Crystal record: Sn2VMo2S10 (P-3m1)

The starting structure is that of SnS2 (P-3m1), with 2/5 of the Sn replaced by Mo and 1/5 of the Sn replaced by V in one ordered arrangement.

Structure relaxed by rVV10 in our DFT code. Also run on that structure: the hybrid HSE06 (our DFT code) and r2SCAN+SOC (VASP).

Computing times, on virtual CPUs of a shared AMD EPYC server
Method | k-points | One run
rVV10 (our DFT code) | 11×11×1 | 76 s on 1 CPU
TM (VASP) | 11×11×1 | not given
r2SCAN+SOC (VASP) | 11×11×1 | not given
HSE06 (our DFT code) | 10×10×1 | 2.2 min on 8 CPUs
HSE06 (VASP) | 6×6×1 | not given
PBEsol+DMFT (w2dynamics) | 12×12×1 | not given
One run is the wall time to compute the 15-atom cell from scratch, at fixed geometry with those k-points, plus any analysis of its bands, orbitals and charges, which differs between methods. DMFT's k-points and times are for primitive cells, which can have fewer atoms, and one run covers its bands and all the iterations of its loop.

A machine-learned potential finds that this structure, once disturbed, distorts and gains at least 48 meV per atom. The formation energy's elemental references include the S8 molecule. HSE06 tends to make a metal's bands too wide and its moments too large, so a GGA is often nearer to measurement. The density of states is a broadened average over interpolated bands, and can be 20% or more from the value at the Fermi level itself. The spins were started parallel, and another order may lie lower. The geometry comes from the rVV10 functional, which tends to make lattice constants too large, by up to about 3%.

Trigonal, P-3m1 (No. 164), with a = 3.492 Å, c = 28.991 Å
S 2d (1/3, 2/3, 0.0467), 2d (2/3, 1/3, 0.1410), 2d (1/3, 2/3, 0.2416), 2d (2/3, 1/3, 0.3394), 2d (1/3, 2/3, 0.4479)
V 1a (0, 0, 0)
Mo 2c (0, 0, 0.1913)
Sn 2c (0, 0, 0.3937)

Method | Formation energy (eV/atom) | Spin moment per atom (μB) | Volume per atom (Å³) | Density of states within 0.4 eV of E_F (states/eV per atom)
rVV10 | −0.593 | 0.07 | 20.41 | 0.45
HSE06 | n/a | 0.09 | n/a | 0.20
r2SCAN+SOC | n/a | 0.08 | n/a | 0.40

It has no band gap in rVV10, and the states at the Fermi level are mainly Mo d and V d. It has none in HSE06 either. Dynamical mean-field theory (PBEsol+DMFT in w2dynamics; U = 3.2 eV and J = 0.53 eV on Mo d; U = 4.9 eV and J = 0.64 eV on V d; a static U of 3 eV on S p) describes the paramagnet at 600 K. Such results depend on U and J, and some true Mott insulators stay metals. The paramagnet is a metal whose quasiparticles are damped, so its mass enhancement is rough. It has a mass enhancement of 1.7 and unscreened d moments of up to 1.0 μB.